Relaxed structures: TaPbPCl

Sheets with different numbers of (0001) layers were taken from layered TaPbPCl, stacked as in the bulk. Indices refer to the conventional cell of the ordered crystal (P3m1). Each sheet stands free in vacuum, and its atoms and in-plane lattice relaxed.

A sheet of TaPbPCl (P3m1), 1 layer, relaxed in PBE+D3(BJ) (VASP):
4
Lattice="3.3156 0 0 -1.6578 2.8714 0 0 0 18.9559" pbc="T T F"
Cl 0 0 6.503
Ta 0 1.914 8.214
P 0 0 9.754
Pb 0 0 12.438

A sheet of TaPbPCl (P3m1), 2 layers, relaxed in PBE+D3(BJ) (VASP):
8
Lattice="3.3129 0 0 -1.6564 2.869 0 0 0 29.3481" pbc="T T F"
Cl 0 0 6.94
Ta 0 1.913 8.651
P 0 0 10.195
Pb 0 0 12.878
Cl 0 0 16.455
Ta 0 1.913 18.167
P 0 0 19.708
Pb 0 0 22.391

A sheet of TaPbPCl (P3m1), 3 layers, relaxed in PBE+D3(BJ) (VASP):
12
Lattice="3.3117 0 0 -1.6559 2.868 0 0 0 39.7404" pbc="T T F"
Cl 0 0 7.376
Ta 0 1.912 9.088
P 0 0 10.632
Pb 0 0 13.315
Cl 0 0 16.894
Ta 0 1.912 18.606
P 0 0 20.149
Pb 0 0 22.832
Cl 0 0 26.409
Ta 0 1.912 28.122
P 0 0 29.662
Pb 0 0 32.346
